Relaxed structures: Nb3Al2Mo4

A uniaxial stress strained Nb3Al2Mo4 along [1-100]. Positive strain is tensile. Indices refer to the conventional cell of the ordered crystal (P-3m1). The atoms and the rest of the lattice relaxed, so that the only stress is the imposed one.

Nb3Al2Mo4 (P-3m1), -1.5% uniaxial strain along [1-100], relaxed in r2SCAN:
{"group": "C2/m", "cell": {"a": 7.734, "b": 4.568, "c": 8.298, "beta": 90.31}, "sites": [["Al", "4i", 0.1682, 0.5, 0.7761], ["Mo", "4i", 0.0012, 0, 0.6519], ["Mo", "4i", 0.1652, 0.5, 0.1019], ["Nb", "2a", 0, 0, 0], ["Nb", "4i", 0.1655, 0.5, 0.4234]]}

Nb3Al2Mo4 (P-3m1), -1.5% uniaxial strain along [1-100], relaxed in PBEsol:
{"group": "C2/m", "cell": {"a": 7.673, "b": 4.531, "c": 8.255, "beta": 90.31}, "sites": [["Al", "4i", 0.1681, 0.5, 0.7757], ["Mo", "4i", 0.0012, 0, 0.6523], ["Mo", "4i", 0.1655, 0.5, 0.1021], ["Nb", "2a", 0, 0, 0], ["Nb", "4i", 0.1654, 0.5, 0.424]]}

Nb3Al2Mo4 (P-3m1), -1.5% uniaxial strain along [1-100], relaxed in HSE06:
{"group": "C2/m", "cell": {"a": 7.712, "b": 4.56, "c": 8.261, "beta": 90.4}, "sites": [["Al", "4i", 0.1686, 0.5, 0.7766], ["Mo", "4i", 0.0014, 0, 0.6507], ["Mo", "4i", 0.1642, 0.5, 0.1014], ["Nb", "2a", 0, 0, 0], ["Nb", "4i", 0.1652, 0.5, 0.4223]]}

Nb3Al2Mo4 (P-3m1), -3% uniaxial strain along [1-100], relaxed in r2SCAN:
{"group": "C2/m", "cell": {"a": 7.616, "b": 4.602, "c": 8.327, "beta": 90.63}, "sites": [["Al", "4i", 0.1698, 0.5, 0.7759], ["Mo", "4i", 0.0025, 0, 0.6518], ["Mo", "4i", 0.1638, 0.5, 0.1015], ["Nb", "2a", 0, 0, 0], ["Nb", "4i", 0.1642, 0.5, 0.4234]]}

Nb3Al2Mo4 (P-3m1), -3% uniaxial strain along [1-100], relaxed in PBEsol:
{"group": "C2/m", "cell": {"a": 7.556, "b": 4.565, "c": 8.283, "beta": 90.65}, "sites": [["Al", "4i", 0.1697, 0.5, 0.7756], ["Mo", "4i", 0.0025, 0, 0.6522], ["Mo", "4i", 0.1642, 0.5, 0.1017], ["Nb", "2a", 0, 0, 0], ["Nb", "4i", 0.1641, 0.5, 0.424]]}

Nb3Al2Mo4 (P-3m1), -3% uniaxial strain along [1-100], relaxed in HSE06:
{"group": "C2/m", "cell": {"a": 7.595, "b": 4.593, "c": 8.29, "beta": 90.73}, "sites": [["Al", "4i", 0.1705, 0.5, 0.7763], ["Mo", "4i", 0.0028, 0, 0.6505], ["Mo", "4i", 0.1624, 0.5, 0.1007], ["Nb", "2a", 0, 0, 0], ["Nb", "4i", 0.1638, 0.5, 0.4223]]}

Nb3Al2Mo4 (P-3m1), -4.5% uniaxial strain along [1-100], relaxed in r2SCAN:
{"group": "C2/m", "cell": {"a": 7.498, "b": 4.634, "c": 8.361, "beta": 90.94}, "sites": [["Al", "4i", 0.1714, 0.5, 0.7756], ["Mo", "4i", 0.0039, 0, 0.6518], ["Mo", "4i", 0.1626, 0.5, 0.1009], ["Nb", "2a", 0, 0, 0], ["Nb", "4i", 0.1629, 0.5, 0.4234]]}

Nb3Al2Mo4 (P-3m1), -4.5% uniaxial strain along [1-100], relaxed in PBEsol:
{"group": "C2/m", "cell": {"a": 7.439, "b": 4.599, "c": 8.316, "beta": 90.99}, "sites": [["Al", "4i", 0.1712, 0.5, 0.7754], ["Mo", "4i", 0.004, 0, 0.6523], ["Mo", "4i", 0.1632, 0.5, 0.1012], ["Nb", "2a", 0, 0, 0], ["Nb", "4i", 0.1628, 0.5, 0.4241]]}

Nb3Al2Mo4 (P-3m1), -4.5% uniaxial strain along [1-100], relaxed in HSE06:
{"group": "C2/m", "cell": {"a": 7.477, "b": 4.625, "c": 8.324, "beta": 91.07}, "sites": [["Al", "4i", 0.1725, 0.5, 0.7759], ["Mo", "4i", 0.0044, 0, 0.6504], ["Mo", "4i", 0.1608, 0.5, 0.0999], ["Nb", "2a", 0, 0, 0], ["Nb", "4i", 0.1623, 0.5, 0.4223]]}

Nb3Al2Mo4 (P-3m1), -4.5% uniaxial strain along [1-100], other dimensions held, relaxed in r2SCAN:
{"group": "C2/m", "cell": {"a": 7.499, "b": 4.534, "c": 8.274, "beta": 90.0}, "sites": [["Al", "4i", 0.1689, 0.5, 0.2243], ["Mo", "4i", 0.0019, 0, 0.3471], ["Mo", "4i", 0.1647, 0.5, 0.8982], ["Nb", "2a", 0, 0, 0], ["Nb", "4i", 0.1646, 0.5, 0.576]]}

Nb3Al2Mo4 (P-3m1), -4.5% uniaxial strain along [1-100], other dimensions held, relaxed in PBEsol:
{"group": "C2/m", "cell": {"a": 7.439, "b": 4.497, "c": 8.23, "beta": 90.0}, "sites": [["Al", "4i", 0.1688, 0.5, 0.2246], ["Mo", "4i", 0.0019, 0, 0.3464], ["Mo", "4i", 0.1651, 0.5, 0.8979], ["Nb", "2a", 0, 0, 0], ["Nb", "4i", 0.1646, 0.5, 0.5753]]}

Nb3Al2Mo4 (P-3m1), -4.5% uniaxial strain along [1-100], other dimensions held, relaxed in HSE06:
{"group": "C2/m", "cell": {"a": 7.478, "b": 4.521, "c": 8.241, "beta": 90.0}, "sites": [["Al", "4i", 0.1693, 0.5, 0.224], ["Mo", "4i", 0.002, 0, 0.3486], ["Mo", "4i", 0.1636, 0.5, 0.8989], ["Nb", "2a", 0, 0, 0], ["Nb", "4i", 0.1643, 0.5, 0.5772]]}
